Relaxed structures: NbAl3

In NbAl3, one Al atom in 27 (site 2 of 2) was replaced by Ge or Sn. All runs used one cell of 36 atoms, in which the atoms and the lattice relaxed.

Ge substituting for Al (site 2 of 2) in NbAl3 (I4/mmm), 1 in 27, relaxed in r2SCAN (VASP):
{"group": "I-4m2", "cell": {"a": 11.496, "c": 8.55}, "sites": [["Al", "2a", 0, 0, 0], ["Al", "2c", 0, 0.5, 0.25], ["Al", "8g", 0.1666, 0.1666, 0.5], ["Al", "8h", 0.167, 0.333, 0.75], ["Al", "8h", 0.167, 0.333, 0.25], ["Al", "8i", 0, 0.166, 0.2507], ["Al", "8i", 0, 0.1668, 0.7501], ["Al", "8i", 0, 0.3313, 0.007], ["Ge", "2d", 0, 0.5, 0.75], ["Nb", "2b", 0, 0, 0.5], ["Nb", "8g", 0.1669, 0.1669, 0], ["Nb", "8i", 0, 0.335, 0.5018]]}

Ge substituting for Al (site 2 of 2) in NbAl3 (I4/mmm), 1 in 27, relaxed in PBEsol (VASP):
{"group": "I-4m2", "cell": {"a": 11.475, "c": 8.545}, "sites": [["Al", "2a", 0, 0, 0], ["Al", "2c", 0, 0.5, 0.25], ["Al", "8g", 0.1666, 0.1666, 0.5], ["Al", "8h", 0.1669, 0.3331, 0.25], ["Al", "8h", 0.167, 0.333, 0.75], ["Al", "8i", 0, 0.1661, 0.2506], ["Al", "8i", 0, 0.1668, 0.75], ["Al", "8i", 0, 0.3314, 0.0057], ["Ge", "2d", 0, 0.5, 0.75], ["Nb", "2b", 0, 0, 0.5], ["Nb", "8g", 0.1669, 0.1669, 0], ["Nb", "8i", 0, 0.3351, 0.502]]}

Sn substituting for Al (site 2 of 2) in NbAl3 (I4/mmm), 1 in 27, relaxed in r2SCAN (VASP):
{"group": "I-4m2", "cell": {"a": 11.542, "c": 8.594}, "sites": [["Al", "2b", 0, 0, 0.5], ["Al", "2d", 0, 0.5, 0.75], ["Al", "8g", 0.1664, 0.1664, 0], ["Al", "8h", 0.1662, 0.3338, 0.75], ["Al", "8h", 0.1708, 0.3292, 0.25], ["Al", "8i", 0, 0.1651, 0.751], ["Al", "8i", 0, 0.1674, 0.2505], ["Al", "8i", 0, 0.3306, 0.5109], ["Nb", "2a", 0, 0, 0], ["Nb", "8g", 0.1668, 0.1668, 0.5], ["Nb", "8i", 0, 0.3327, 0.9984], ["Sn", "2c", 0, 0.5, 0.25]]}

Sn substituting for Al (site 2 of 2) in NbAl3 (I4/mmm), 1 in 27, relaxed in PBEsol (VASP):
{"group": "I-4m2", "cell": {"a": 11.52, "c": 8.588}, "sites": [["Al", "2a", 0, 0, 0], ["Al", "2c", 0, 0.5, 0.25], ["Al", "8g", 0.1664, 0.1664, 0.5], ["Al", "8h", 0.1661, 0.3339, 0.25], ["Al", "8h", 0.1707, 0.3293, 0.75], ["Al", "8i", 0, 0.1653, 0.2509], ["Al", "8i", 0, 0.1674, 0.7504], ["Al", "8i", 0, 0.3307, 0.0094], ["Nb", "2b", 0, 0, 0.5], ["Nb", "8g", 0.1669, 0.1669, 0], ["Nb", "8i", 0, 0.3328, 0.4985], ["Sn", "2d", 0, 0.5, 0.75]]}
